Triclinic Cu3AgCd2Ge2S2Te6 from first principles

This crystal was built from Cu2CdGeSTe3 (Cm) by replacing 25% of the Cu by Ag in an ordered pattern.

How was it computed?
We optimised the atoms and lattice with plane-wave HSE06 in VASP. For comparison we relaxed it with r2SCAN (VASP).

Computing times, on virtual CPUs of a shared Intel Xeon server
Method | k-points | One run
HSE06 (VASP) | 2×2×2 | not given
r2SCAN (VASP) | 4×4×3 | not given
TASK (GPAW) | 4×4×3 | 19 min on 8 CPUs
One run is the wall time to compute the 16-atom cell from scratch, at fixed geometry with those k-points, plus any analysis of its bands, orbitals and charges, which differs between methods. Semilocal runs correct the energies, forces and stresses of HSE06 (VASP) for a coarse k-mesh, and a single run's time leaves them out.

Spin-orbit coupling is left out of the properties listed below, though the crystal holds Te. The formation energy's elemental references include the S8 molecule. The HSE06 k-mesh is coarse, which can put its gap about 0.05 eV off.

Where are the atoms?
The crystal is triclinic, P1 (No. 1), with a = 7.290 Å, b = 7.326 Å, c = 8.555 Å, α = 89.2°, β = 88.9°, γ = 72.6°. Its sites are S (0.112, 0.109, 0.985), (0.605, 0.637, 0.483); Ag (0.723, 0.278, 0.497); Cu (0.224, 0.775, 0.999), (0.273, 0.721, 0.499), (0.782, 0.228, 0.998); Ge (0.236, 0.231, 0.774), (0.731, 0.738, 0.266); Cd (0.227, 0.234, 0.242), (0.734, 0.730, 0.745); Te (0.115, 0.091, 0.532), (0.598, 0.595, 0.029), (0.106, 0.639, 0.253), (0.608, 0.132, 0.766), (0.633, 0.106, 0.239), (0.141, 0.604, 0.754).

What does the calculation predict?
Band gap (eV): HSE06 gives 0.79, r2SCAN gives 0.20
Formation energy (eV/atom): HSE06 gives −0.321, r2SCAN gives −0.272
Volume per atom (Å³): HSE06 gives 27.23, r2SCAN gives 27.02

In HSE06 the valence edge is mainly Te p and Cu d.

What is known of its stability?
At 0 K, the machine-learned potential MACE-MPA-0 finds no imaginary vibration at the zone centre. Its HSE06 energy of mixing from Cu2CdGeSTe3 and Ag2CdGeSTe3 in the Cm structure is +4 meV/atom.